Relaxed structures: PtSn4

In PtSn4, a fraction x of the Pt atoms was replaced by Pd. Every composition used one cell of 10 atoms with 2 of these sites, and the atoms and the lattice relaxed.

PtSn4 (Ccce), relaxed in PBE (VASP):
{"group": "Ccce", "origin": 2, "cell": {"a": 6.529, "b": 11.568, "c": 6.525}, "sites": [["Pt", "4a", 0, 0.25, 0.25], ["Sn", "16i", 0.1657, 0.125, 0.5836]]}

PdPtSn8 (C222), relaxed in PBE (VASP):
{"group": "C222", "cell": {"a": 6.533, "b": 11.624, "c": 6.517}, "sites": [["Pd", "2b", 0, 0.5, 0], ["Pt", "2d", 0, 0, 0.5], ["Sn", "8l", 0.1675, 0.1251, 0.1687], ["Sn", "8l", 0.1677, 0.3745, 0.6688]]}

PdSn4 (Ccce), relaxed in PBE (CP2K):
{"group": "Ccce", "origin": 2, "cell": {"a": 6.592, "b": 11.759, "c": 6.578}, "sites": [["Pd", "4a", 0, 0.25, 0.25], ["Sn", "16i", 0.1691, 0.1242, 0.5798]]}
